Crystal record: Co2Ni2SiGe (P-6m2)

The starting structure is that of Co2Ge (P6_3/mmc), with half of the Co replaced by Ni and half of the Ge replaced by Si in one ordered arrangement.

Structure relaxed by PBEsol in our DFT code. Also run on that structure: r2SCAN (our DFT code). Relaxed separately: the machine-learned potential PET-OMat-S and PBE (VASP).

Computing times, on virtual CPUs of a shared Intel Xeon (Granite Rapids) server
Method | k-points | One run
PBEsol (our DFT code) | 11×11×7 | 3.2 min on 2 CPUs
PBE (VASP) | 11×11×7 | not given
r2SCAN (our DFT code) | 11×11×7 | 3.3 min on 2 CPUs
PET-OMat-S | n/a | under 1 s on 1 CPU
One run is the wall time to compute the 6-atom cell from scratch, at fixed geometry with those k-points, plus any analysis of its bands, orbitals and charges, which differs between methods.

A machine-learned potential finds that this structure, once disturbed, distorts and gains at least 46 meV per atom. The density of states is a broadened average over interpolated bands, and can be 20% or more from the value at the Fermi level itself. The spins were started parallel, and another order may lie lower.

The crystal is hexagonal (P-6m2). Its primitive cell in fractional coordinates:
a, b, c = 3.891, 3.891, 4.965 Å; α, β, γ = 90°, 90°, 120°
Si 0 0 0
Co 0.6667 0.3333 0.2456
Co 0.6667 0.3333 0.7544
Ni 0.3333 0.6667 0
Ni 0 0 0.5
Ge 0.3333 0.6667 0.5

At 0 K, PET-OMat-S finds it unstable, with imaginary vibration in a supercell of 48 atoms (down to 67i cm⁻¹).

Property | PBEsol | PET-OMat-S | r2SCAN | PBE
Formation energy (eV/atom) | −0.375 | −0.297 | n/a | n/a
Spin moment per atom (μB) | 0.08 | n/a | 0.42 | 0.12
Volume per atom (Å³) | 10.85 | 11.25 | n/a | 11.30
Bulk modulus (GPa) | n/a | 201 | n/a | n/a
Density of states at E_F (states/eV per atom) | 0.68 | n/a | 0.46 | 0.70

It has no band gap in PBEsol, and the states at the Fermi level are mainly Co d and Ni d.